Relaxed structures: CuHg3

The crystal structure of CuHg3 was changed from Pm-3m to P63/mmc, I4/mmm or Fm-3m. The composition was held, and the atoms and the lattice relaxed within each structure's symmetry.

CuHg3 (Pm-3m), unstable to distortion according to a learned potential, relaxed in PBEsol (VASP):
{"group": "Pm-3m", "cell": {"a": 4.249}, "sites": [["Cu", "1a", 0, 0, 0], ["Hg", "3c", 0, 0.5, 0.5]]}

CuHg3 (Pm-3m), unstable to distortion according to a learned potential, relaxed in LDA (Quantum ESPRESSO):
{"group": "Pm-3m", "cell": {"a": 4.183}, "sites": [["Cu", "1a", 0, 0, 0], ["Hg", "3c", 0, 0.5, 0.5]]}

CuHg3 (Pm-3m), unstable to distortion according to a learned potential, relaxed in LAK (VASP):
{"group": "Pm-3m", "cell": {"a": 4.704}, "sites": [["Cu", "1a", 0, 0, 0], ["Hg", "3c", 0, 0.5, 0.5]]}

CuHg3 (P63/mmc), unstable to distortion according to a learned potential, relaxed in PBEsol (VASP):
{"group": "P6_3/mmc", "cell": {"a": 6.316, "c": 4.452}, "sites": [["Cu", "2c", "1/3", "2/3", 0.25], ["Hg", "6h", 0.1752, 0.3504, 0.75]]}

CuHg3 (I4/mmm), unstable to distortion according to a learned potential, relaxed in PBEsol (VASP):
{"group": "I4/mmm", "cell": {"a": 4.28, "c": 8.395}, "sites": [["Cu", "2a", 0, 0, 0], ["Hg", "2b", 0, 0, 0.5], ["Hg", "4d", 0, 0.5, 0.25]]}

CuHg3 (Fm-3m), unstable to distortion according to a learned potential, relaxed in PBEsol (VASP):
{"group": "Fm-3m", "cell": {"a": 6.759}, "sites": [["Cu", "4a", 0, 0, 0], ["Hg", "4b", 0, 0, 0.5], ["Hg", "8c", 0.25, 0.25, 0.25]]}

CuHg3 (Fm-3m), unstable to distortion according to a learned potential, relaxed in LDA (Quantum ESPRESSO):
{"group": "Fm-3m", "cell": {"a": 6.65}, "sites": [["Cu", "4a", 0, 0, 0], ["Hg", "4b", 0, 0, 0.5], ["Hg", "8c", 0.25, 0.25, 0.25]]}

CuHg3 (Fm-3m), unstable to distortion according to a learned potential, relaxed in LAK (VASP):
{"group": "Fm-3m", "cell": {"a": 7.563}, "sites": [["Cu", "4a", 0, 0, 0], ["Hg", "4b", 0, 0, 0.5], ["Hg", "8c", 0.25, 0.25, 0.25]]}
